Relaxed structures: MgPtNiAl

Films of MgPtNiAl with (110) faces were cut to different thicknesses. Each has the bulk's composition, and bare surfaces. The in-plane lattice was held at the bulk's, and all atoms relaxed.

MgPtNiAl (F-43m), relaxed in PBEsol:
{"group": "F-43m", "cell": {"a": 6.026}, "sites": [["Al", "4b", 0, 0, 0.5], ["Mg", "4a", 0, 0, 0], ["Ni", "4c", 0.25, 0.25, 0.25], ["Pt", "4d", 0.25, 0.25, 0.75]]}

MgPtNiAl (F-43m), relaxed in r2SCAN+rVV10:
{"group": "F-43m", "cell": {"a": 6.02}, "sites": [["Al", "4b", 0, 0, 0.5], ["Mg", "4a", 0, 0, 0], ["Ni", "4c", 0.25, 0.25, 0.25], ["Pt", "4d", 0.25, 0.25, 0.75]]}

The (110) surface of MgPtNiAl (F-43m), 4.3 Å film, relaxed in r2SCAN:
8
Lattice="6.0358 0 0 0 4.268 0 0 0 15.1308" pbc="T T F"
Mg 3.01 2.134 6.109
Al 6.019 2.134 6.551
Pt 1.327 0 6.687
Ni 4.734 0 6.749
Ni 1.716 2.134 8.382
Pt 4.345 2.134 8.444
Al 3.001 0 8.58
Mg 6.028 0 9.022

The (110) surface of MgPtNiAl (F-43m), 4.3 Å film, relaxed in PBEsol:
8
Lattice="6.0253 0 0 0 4.2605 0 0 0 15.1308" pbc="T T F"
Mg 3.01 2.13 6.097
Al 6.006 2.13 6.552
Pt 1.322 0 6.69
Ni 4.725 0 6.765
Ni 1.713 2.13 8.365
Pt 4.334 2.13 8.44
Al 2.994 0 8.579
Mg 6.022 0 9.033

The (110) surface of MgPtNiAl (F-43m), 4.3 Å film, relaxed in r2SCAN+rVV10:
8
Lattice="6.02 0 0 0 4.2568 0 0 0 15.1308" pbc="T T F"
Mg 3.003 2.128 6.098
Al 6.003 2.128 6.536
Pt 1.326 0 6.694
Ni 4.719 0 6.753
Ni 1.709 2.128 8.377
Pt 4.336 2.128 8.437
Al 2.993 0 8.595
Mg 6.013 0 9.033

The (110) surface of MgPtNiAl (F-43m), 8.5 Å film, relaxed in r2SCAN:
16
Lattice="6.0358 0 0 0 4.268 0 0 0 19.3923" pbc="T T F"
Mg 3.029 2.134 6.198
Al 0.011 2.134 6.476
Pt 1.404 0 6.63
Ni 4.653 0 6.696
Al 2.994 0 8.589
Ni 1.517 2.134 8.607
Pt 4.502 2.134 8.576
Mg 6.033 0 8.737
Mg 3.015 2.134 10.656
Pt 1.484 0 10.816
Ni 4.535 0 10.785
Al 6.012 2.134 10.803
Ni 1.635 2.134 12.696
Pt 4.422 2.134 12.762
Al 3.029 0 12.916
Mg 0.011 0 13.195

The (110) surface of MgPtNiAl (F-43m), 8.5 Å film, relaxed in PBEsol:
16
Lattice="6.0253 0 0 0 4.2605 0 0 0 19.3923" pbc="T T F"
Mg 3.027 2.13 6.183
Al 0.012 2.13 6.481
Pt 1.404 0 6.635
Ni 4.64 0 6.709
Al 2.986 0 8.601
Ni 1.521 2.13 8.594
Pt 4.489 2.13 8.566
Mg 6.023 0 8.744
Mg 3.011 2.13 10.649
Pt 1.477 0 10.826
Ni 4.533 0 10.798
Al 5.999 2.13 10.792
Ni 1.627 2.13 12.683
Pt 4.416 2.13 12.757
Al 3.024 0 12.912
Mg 0.014 0 13.21

The (110) surface of MgPtNiAl (F-43m), 8.5 Å film, relaxed in r2SCAN+rVV10:
16
Lattice="6.02 0 0 0 4.2568 0 0 0 19.3923" pbc="T T F"
Mg 3.023 2.128 6.189
Al 0.01 2.128 6.475
Pt 1.405 0 6.64
Ni 4.636 0 6.705
Al 2.986 0 8.598
Ni 1.512 2.128 8.609
Pt 4.49 2.128 8.578
Mg 6.017 0 8.739
Mg 3.007 2.128 10.653
Pt 1.48 0 10.814
Ni 4.522 0 10.784
Al 5.996 2.128 10.794
Ni 1.626 2.128 12.688
Pt 4.415 2.128 12.753
Al 3.02 0 12.918
Mg 0.013 0 13.203

The (110) surface of MgPtNiAl (F-43m), 12.8 Å film, relaxed in r2SCAN:
24
Lattice="6.0358 0 0 0 4.268 0 0 0 23.6538" pbc="T T F"
Mg 3.033 2.134 6.199
Al 0.007 2.134 6.52
Pt 1.413 0 6.617
Ni 4.64 0 6.682
Al 3.003 0 8.567
Ni 1.544 2.134 8.649
Pt 4.483 2.134 8.617
Mg 6.028 0 8.712
Al 6.03 2.134 10.741
Pt 1.53 0 10.77
Ni 4.5 0 10.774
Mg 3.021 2.134 10.769
Mg 0.003 0 12.885
Al 3.012 0 12.913
Ni 1.482 2.134 12.88
Pt 4.548 2.134 12.883
Mg 3.011 2.134 14.941
Pt 1.465 0 15.037
Ni 4.562 0 15.005
Al 6.021 2.134 15.087
Ni 1.622 2.134 16.972
Pt 4.431 2.134 17.036
Al 3.025 0 17.134
Mg 0.015 0 17.455

The (110) surface of MgPtNiAl (F-43m), 12.8 Å film, relaxed in PBEsol:
24
Lattice="6.0253 0 0 0 4.2605 0 0 0 23.6538" pbc="T T F"
Mg 3.03 2.13 6.19
Al 0.009 2.13 6.533
Pt 1.412 0 6.624
Ni 4.628 0 6.697
Al 2.996 0 8.579
Ni 1.547 2.13 8.646
Pt 4.469 2.13 8.613
Mg 6.019 0 8.722
Al 6.019 2.13 10.738
Pt 1.529 0 10.774
Ni 4.491 0 10.777
Mg 3.016 2.13 10.77
Mg 0.004 0 12.884
Al 3.006 0 12.916
Ni 1.478 2.13 12.876
Pt 4.541 2.13 12.88
Mg 3.006 2.13 14.932
Pt 1.457 0 15.04
Ni 4.56 0 15.008
Al 6.008 2.13 15.075
Ni 1.615 2.13 16.957
Pt 4.425 2.13 17.03
Al 3.022 0 17.121
Mg 0.017 0 17.463

The (110) surface of MgPtNiAl (F-43m), 12.8 Å film, relaxed in r2SCAN+rVV10:
24
Lattice="6.02 0 0 0 4.2568 0 0 0 23.6538" pbc="T T F"
Mg 3.027 2.128 6.196
Al 0.007 2.128 6.523
Pt 1.414 0 6.632
Ni 4.624 0 6.695
Al 2.995 0 8.579
Pt 4.471 2.128 8.623
Mg 6.013 0 8.72
Ni 1.539 2.128 8.655
Al 6.014 2.128 10.743
Pt 1.525 0 10.774
Ni 4.489 0 10.777
Mg 3.013 2.128 10.77
Mg 0.003 0 12.884
Al 3.004 0 12.911
Ni 1.479 2.128 12.877
Pt 4.535 2.128 12.88
Mg 3.003 2.128 14.934
Pt 1.461 0 15.03
Ni 4.549 0 14.999
Al 6.005 2.128 15.075
Ni 1.614 2.128 16.958
Pt 4.424 2.128 17.022
Al 3.017 0 17.131
Mg 0.017 0 17.458

The (110) surface of MgPtNiAl (F-43m), 17.0 Å film, relaxed in r2SCAN:
32
Lattice="6.0358 0 0 0 4.268 0 0 0 27.9153" pbc="T T F"
Mg 3.034 2.134 6.186
Al 0.011 2.134 6.509
Pt 1.416 0 6.61
Ni 4.644 0 6.669
Al 3.004 0 8.564
Ni 1.546 2.134 8.632
Pt 4.483 2.134 8.594
Mg 6.03 0 8.704
Ni 4.5 0 10.747
Al 6.022 2.134 10.743
Pt 1.528 0 10.761
Mg 3.025 2.134 10.753
Al 3.018 0 12.9
Mg 6.032 0 12.882
Ni 1.508 2.134 12.871
Pt 4.524 2.134 12.893
Pt 1.506 0 15.022
Ni 4.525 0 15.044
Al 0 2.134 15.016
Mg 3.014 2.134 15.033
Mg 0.007 0 17.163
Al 3.004 0 17.172
Ni 1.482 2.134 17.168
Pt 4.546 2.134 17.154
Mg 3.012 2.134 19.211
Pt 1.465 0 19.321
Ni 4.564 0 19.283
Al 6.022 2.134 19.352
Ni 1.626 2.134 21.247
Pt 4.434 2.134 21.305
Al 3.028 0 21.407
Mg 0.016 0 21.73

The (110) surface of MgPtNiAl (F-43m), 17.0 Å film, relaxed in PBEsol:
32
Lattice="6.0253 0 0 0 4.2605 0 0 0 27.9153" pbc="T T F"
Mg 3.031 2.13 6.18
Al 0.012 2.13 6.523
Pt 1.414 0 6.62
Ni 4.632 0 6.687
Al 2.996 0 8.578
Ni 1.549 2.13 8.632
Pt 4.47 2.13 8.595
Mg 6.02 0 8.717
Al 6.011 2.13 10.745
Pt 1.526 0 10.769
Ni 4.491 0 10.756
Mg 3.019 2.13 10.756
Al 3.013 0 12.903
Mg 6.021 0 12.885
Ni 1.505 2.13 12.872
Pt 4.517 2.13 12.893
Pt 1.504 0 15.022
Ni 4.518 0 15.044
Al 0 2.13 15.012
Mg 3.009 2.13 15.03
Pt 4.539 2.13 17.146
Mg 0.007 0 17.159
Al 2.998 0 17.17
Ni 1.478 2.13 17.159
Mg 3.007 2.13 19.198
Pt 1.457 0 19.32
Ni 4.562 0 19.283
Al 6.009 2.13 19.337
Ni 1.619 2.13 21.228
Pt 4.427 2.13 21.295
Al 3.024 0 21.392
Mg 0.019 0 21.735

The (110) surface of MgPtNiAl (F-43m), 17.0 Å film, relaxed in r2SCAN+rVV10:
32
Lattice="6.02 0 0 0 4.2568 0 0 0 27.9153" pbc="T T F"
Mg 3.028 2.128 6.187
Al 0.01 2.128 6.516
Pt 1.416 0 6.629
Ni 4.627 0 6.687
Al 2.996 0 8.581
Ni 1.541 2.128 8.644
Pt 4.472 2.128 8.606
Mg 6.014 0 8.716
Pt 1.523 0 10.77
Ni 4.489 0 10.756
Mg 3.016 2.128 10.76
Al 6.006 2.128 10.75
Al 3.01 0 12.902
Mg 6.016 0 12.886
Ni 1.504 2.128 12.874
Pt 4.512 2.128 12.895
Pt 1.502 0 15.02
Ni 4.514 0 15.042
Al 0 2.128 15.013
Mg 3.006 2.128 15.03
Pt 4.533 2.128 17.145
Mg 0.006 0 17.156
Al 2.996 0 17.165
Ni 1.479 2.128 17.159
Mg 3.004 2.128 19.199
Pt 1.462 0 19.309
Ni 4.551 0 19.272
Al 6.006 2.128 19.334
Ni 1.617 2.128 21.228
Pt 4.426 2.128 21.286
Al 3.02 0 21.399
Mg 0.018 0 21.728
